Relaxed structures: Hf4IrZn3

In Hf4IrZn3, every Hf atom was replaced by Ti, Zr or Ta. Each began in the structure of Hf4IrZn3, and the atoms and the lattice relaxed within its symmetry.

Hf4IrZn3 (Pmmm), relaxed in HISS:
{"group": "Pmmm", "cell": {"a": 3.385, "b": 4.59, "c": 9.112}, "sites": [["Hf", "1a", 0, 0, 0], ["Hf", "1c", 0, 0, 0.5], ["Hf", "2r", 0, 0.5, 0.2444], ["Ir", "1f", 0.5, 0.5, 0], ["Zn", "1h", 0.5, 0.5, 0.5], ["Zn", "2s", 0.5, 0, 0.2546]]}

Hf4IrZn3 (Pmmm), relaxed in HSE06:
{"group": "Pmmm", "cell": {"a": 3.388, "b": 4.609, "c": 9.143}, "sites": [["Hf", "1a", 0, 0, 0], ["Hf", "1c", 0, 0, 0.5], ["Hf", "2r", 0, 0.5, 0.2434], ["Ir", "1f", 0.5, 0.5, 0], ["Zn", "1h", 0.5, 0.5, 0.5], ["Zn", "2s", 0.5, 0, 0.2551]]}

Ti4IrZn3 (Pmmm), relaxed in r2SCAN (doubtful: it relaxed to a cell whose proportions differ from the given one's by over 8%):
{"group": "Pmmm", "cell": {"a": 3.292, "b": 4.294, "c": 8.537}, "sites": [["Ir", "1f", 0.5, 0.5, 0], ["Ti", "1a", 0, 0, 0], ["Ti", "1c", 0, 0, 0.5], ["Ti", "2r", 0, 0.5, 0.2452], ["Zn", "1h", 0.5, 0.5, 0.5], ["Zn", "2s", 0.5, 0, 0.2512]]}

Zr4IrZn3 (Pmmm), relaxed in r2SCAN (doubtful: it relaxed to a cell whose proportions differ from the given one's by over 8%):
{"group": "Pmmm", "cell": {"a": 3.43, "b": 4.626, "c": 9.175}, "sites": [["Ir", "1f", 0.5, 0.5, 0], ["Zn", "1h", 0.5, 0.5, 0.5], ["Zn", "2s", 0.5, 0, 0.254], ["Zr", "1a", 0, 0, 0], ["Zr", "1c", 0, 0, 0.5], ["Zr", "2r", 0, 0.5, 0.2438]]}

Ta4IrZn3 (Pmmm), relaxed in HISS:
{"group": "Pmmm", "cell": {"a": 3.968, "b": 3.989, "c": 7.967}, "sites": [["Ir", "1f", 0.5, 0.5, 0], ["Ta", "1a", 0, 0, 0], ["Ta", "1c", 0, 0, 0.5], ["Ta", "2s", 0.5, 0, 0.2441], ["Zn", "1h", 0.5, 0.5, 0.5], ["Zn", "2r", 0, 0.5, 0.2454]]}

Ta4IrZn3 (Pmmm), relaxed in HSE06:
{"group": "Pmmm", "cell": {"a": 3.975, "b": 4.003, "c": 7.991}, "sites": [["Ir", "1f", 0.5, 0.5, 0], ["Ta", "1a", 0, 0, 0], ["Ta", "1c", 0, 0, 0.5], ["Ta", "2s", 0.5, 0, 0.2439], ["Zn", "1h", 0.5, 0.5, 0.5], ["Zn", "2r", 0, 0.5, 0.246]]}

Ta4IrZn3 (Pmmm), held on the lattice of Hf4IrZn3, relaxed in PBEsol:
{"group": "Pmmm", "cell": {"a": 3.385, "b": 4.532, "c": 8.992}, "sites": [["Ir", "1f", 0.5, 0.5, 0], ["Ta", "1a", 0, 0, 0], ["Ta", "1c", 0, 0, 0.5], ["Ta", "2r", 0, 0.5, 0.2484], ["Zn", "1h", 0.5, 0.5, 0.5], ["Zn", "2s", 0.5, 0, 0.2508]]}

Ta4IrZn3 (Pmmm), held on the lattice of Hf4IrZn3, relaxed in r2SCAN:
{"group": "Pmmm", "cell": {"a": 3.384, "b": 4.578, "c": 9.08}, "sites": [["Ir", "1f", 0.5, 0.5, 0], ["Ta", "1a", 0, 0, 0], ["Ta", "1c", 0, 0, 0.5], ["Ta", "2r", 0, 0.5, 0.2502], ["Zn", "1h", 0.5, 0.5, 0.5], ["Zn", "2s", 0.5, 0, 0.2505]]}
